Relaxed structures: PtCu3

One point defect at a time was put into PtCu3: Cu vacancy; Pt vacancy; Cu-on-Pt antisite. The perfect cell has 32 atoms. Its lattice was held, and the atoms relaxed.

A neutral Cu vacancy in PtCu3 (Pm-3m), 32-atom cell, relaxed in PBEsol (VASP):
{"group": "P4/mmm", "cell": {"a": 7.337, "c": 7.337}, "sites": [["Cu", "1b", 0, 0, 0.5], ["Cu", "1c", 0.5, 0.5, 0], ["Cu", "1d", 0.5, 0.5, 0.5], ["Cu", "2e", 0, 0.5, 0.5], ["Cu", "2f", 0, 0.5, 0], ["Cu", "8s", 0, 0.248, 0.2485], ["Cu", "8t", 0.249, 0.5, 0.2491], ["Pt", "4j", 0.2465, 0.2465, 0], ["Pt", "4k", 0.2496, 0.2496, 0.5]]}

A neutral Pt vacancy in PtCu3 (Pm-3m), 32-atom cell, relaxed in PBEsol (VASP):
{"group": "Pm-3m", "cell": {"a": 7.337}, "sites": [["Cu", "12i", 0, 0.2457, 0.2457], ["Cu", "12j", 0.2492, 0.2492, 0.5], ["Pt", "1b", 0.5, 0.5, 0.5], ["Pt", "3c", 0, 0.5, 0.5], ["Pt", "3d", 0, 0, 0.5]]}

A neutral Cu-on-Pt antisite in PtCu3 (Pm-3m), 32-atom cell, relaxed in PBEsol (VASP):
{"group": "Pm-3m", "cell": {"a": 7.337}, "sites": [["Cu", "1a", 0, 0, 0], ["Cu", "12i", 0, 0.247, 0.247], ["Cu", "12j", 0.2498, 0.2498, 0.5], ["Pt", "1b", 0.5, 0.5, 0.5], ["Pt", "3c", 0, 0.5, 0.5], ["Pt", "3d", 0, 0, 0.5]]}
